Relaxed structures: CrCo2Ge

Biaxial strain was applied to CrCo2Ge in the (110) plane. Positive strain is tensile. Indices refer to the conventional cell of the ordered crystal (P4/mmm). The atoms and the rest of the lattice relaxed, so that the only stress is the imposed one.

CrCo2Ge (P4/mmm), -1.6% biaxial strain in the (110) plane, spin-polarized, relaxed in PBEsol (GPAW):
{"group": "Cmmm", "cell": {"a": 5.465, "b": 5.671, "c": 2.923}, "sites": [["Co", "4f", 0.25, 0.25, 0.5], ["Cr", "2a", 0, 0, 0], ["Ge", "2b", 0, 0.5, 0]]}

CrCo2Ge (P4/mmm), -1.6% biaxial strain in the (110) plane, spin-polarized, relaxed in r2SCAN (VASP):
{"group": "Cmmm", "cell": {"a": 5.502, "b": 5.7, "c": 2.91}, "sites": [["Co", "4f", 0.25, 0.25, 0.5], ["Cr", "2a", 0, 0, 0], ["Ge", "2b", 0, 0.5, 0]]}

CrCo2Ge (P4/mmm), -0.8% biaxial strain in the (110) plane, spin-polarized, relaxed in PBEsol (GPAW):
{"group": "Cmmm", "cell": {"a": 5.509, "b": 5.61, "c": 2.947}, "sites": [["Co", "4f", 0.25, 0.25, 0.5], ["Cr", "2a", 0, 0, 0], ["Ge", "2b", 0, 0.5, 0]]}

CrCo2Ge (P4/mmm), -0.8% biaxial strain in the (110) plane, spin-polarized, relaxed in r2SCAN (VASP):
{"group": "Cmmm", "cell": {"a": 5.547, "b": 5.644, "c": 2.933}, "sites": [["Co", "4f", 0.25, 0.25, 0.5], ["Cr", "2a", 0, 0, 0], ["Ge", "2b", 0, 0.5, 0]]}

CrCo2Ge (P4/mmm), +0.8% biaxial strain in the (110) plane, spin-polarized, relaxed in PBEsol (GPAW):
{"group": "Cmmm", "cell": {"a": 5.501, "b": 5.598, "c": 2.995}, "sites": [["Co", "4f", 0.25, 0.25, 0.5], ["Cr", "2a", 0, 0, 0], ["Ge", "2b", 0, 0.5, 0]]}

CrCo2Ge (P4/mmm), +0.8% biaxial strain in the (110) plane, spin-polarized, relaxed in r2SCAN (VASP):
{"group": "Cmmm", "cell": {"a": 5.543, "b": 5.636, "c": 2.981}, "sites": [["Co", "4f", 0.25, 0.25, 0.5], ["Cr", "2a", 0, 0, 0], ["Ge", "2b", 0, 0.5, 0]]}

CrCo2Ge (P4/mmm), +1.6% biaxial strain in the (110) plane, spin-polarized, relaxed in PBEsol (GPAW):
{"group": "Cmmm", "cell": {"a": 5.45, "b": 5.643, "c": 3.018}, "sites": [["Co", "4f", 0.25, 0.25, 0.5], ["Cr", "2a", 0, 0, 0], ["Ge", "2b", 0, 0.5, 0]]}

CrCo2Ge (P4/mmm), +1.6% biaxial strain in the (110) plane, spin-polarized, relaxed in r2SCAN (VASP):
{"group": "Cmmm", "cell": {"a": 5.498, "b": 5.681, "c": 3.004}, "sites": [["Co", "4f", 0.25, 0.25, 0.5], ["Cr", "2a", 0, 0, 0], ["Ge", "2b", 0, 0.5, 0]]}

CrCo2Ge (P4/mmm), +1.6% biaxial strain in the (110) plane, other dimensions held, spin-polarized, relaxed in PBEsol (GPAW):
{"group": "Cmmm", "cell": {"a": 5.554, "b": 5.643, "c": 3.018}, "sites": [["Co", "4f", 0.25, 0.25, 0.5], ["Cr", "2a", 0, 0, 0], ["Ge", "2b", 0, 0.5, 0]]}

CrCo2Ge (P4/mmm), +1.6% biaxial strain in the (110) plane, other dimensions held, spin-polarized, relaxed in r2SCAN (VASP):
{"group": "Cmmm", "cell": {"a": 5.592, "b": 5.681, "c": 3.004}, "sites": [["Co", "4f", 0.25, 0.25, 0.5], ["Cr", "2a", 0, 0, 0], ["Ge", "2b", 0, 0.5, 0]]}
